Relaxed structures: MgZnO2

Biaxial strain was applied to MgZnO2 in the (0001) plane. Positive strain is tensile. The atoms and the rest of the lattice relaxed, so that the only stress is the imposed one.

MgZnO2 (P3m1), +3% biaxial strain in the (0001) plane, relaxed in PBEsol (VASP):
{"group": "P3m1", "cell": {"a": 3.365, "c": 4.903}, "sites": [["Mg", "1a", 0, 0, 0.9827], ["O", "1a", 0, 0, 0.3926], ["O", "1b", "1/3", "2/3", 0.8965], ["Zn", "1b", "1/3", "2/3", 0.4888]]}

MgZnO2 (P3m1), +3% biaxial strain in the (0001) plane, other dimensions held, relaxed in PBEsol (VASP):
{"group": "P3m1", "cell": {"a": 3.365, "c": 5.13}, "sites": [["Mg", "1a", 0, 0, 0.99], ["O", "1a", 0, 0, 0.3851], ["O", "1b", "1/3", "2/3", 0.8886], ["Zn", "1b", "1/3", "2/3", 0.497]]}
